Crystal record: Mo3GaB3 (Imm2)

Mo3GaB3 was built from Cr3B4 (Immm) by replacing Cr by Mo, then replacing 25% of the B by Ga in an ordered pattern.

How was it computed?
Our DFT code relaxed the cell in r2SCAN, with our DFT code's soft PAW datasets, plane waves to 500 eV, Gaussian smearing of 0.1 eV. That geometry also served for the hybrid HSE06 (our DFT code). A copy was also relaxed with PBEsol (our DFT code) and the machine-learned potential SevenNet-0.

Computing times, on virtual CPUs of a shared AMD EPYC server
Method | k-points | One run
r2SCAN (our DFT code) | 11×11×11 | 2 min on 1 CPU
r2SCAN (VASP) | 11×11×11 | not given
PBEsol (our DFT code) | 11×11×11 | 98 s on 1 CPU
HSE06 (our DFT code) | 9×9×9 | 3.4 min on 6 CPUs
HSE12s (our DFT code) | 9×9×9 | 2.6 min on 6 CPUs
SevenNet-0 | n/a | under 1 s on 1 CPU
PBEsol+DMFT (w2dynamics) | 12×12×12 | not given
One run is the wall time to compute the 7-atom cell from scratch, at fixed geometry with those k-points, plus any analysis of its bands, orbitals and charges, which differs between methods. DMFT's k-points and times are for primitive cells, which can have fewer atoms, and one run covers its bands and all the iterations of its loop.

The cell's proportions changed by 23% as it relaxed. HSE06 tends to make a metal's bands too wide and its moments too large, so a GGA is often nearer to measurement. The density of states is a broadened average over interpolated bands, and can be 20% or more from the value at the Fermi level itself.

Where are the atoms?
The crystal is orthorhombic (Imm2). Its primitive cell in extended XYZ format, in Å:
7
Lattice="-3.0648 0 0 0 3.0969 0 1.5324 -1.5485 -8.4117" pbc="T T T"
Ga -1.532 1.548 -1.138
B 0 0 -7.023
B 0 1.548 -3.009
B -1.532 0 -6.011
Mo -1.532 1.548 -7.749
Mo 0 1.548 -5.307
Mo -1.532 0 -3.41

What is known of its stability?
At 0 K, SevenNet-0 finds no imaginary vibration in a supercell of 28 atoms.

What does the calculation predict?
Method | Formation energy (eV/atom) | Volume per atom (Å³) | Bulk modulus (GPa) | Density of states within 0.4 eV of E_F (states/eV per atom)
r2SCAN | −0.285 | 11.41 | n/a | 0.36
HSE06 | n/a | n/a | n/a | 0.28
PBEsol | −0.325 | 11.24 | n/a | 0.38
SevenNet-0 | −0.464 | 11.59 | 218 | n/a

It has no band gap in r2SCAN, and the states at the Fermi level are mainly Mo d. It has none in HSE06 or HSE12s either. Dynamical mean-field theory (PBEsol+DMFT in w2dynamics; U = 3.2 eV and J = 0.53 eV on Mo d) describes the paramagnet at 600 K. Such results depend on U and J. The paramagnet is a Fermi liquid. It has a mass enhancement of 1.1 and no large unscreened d moment.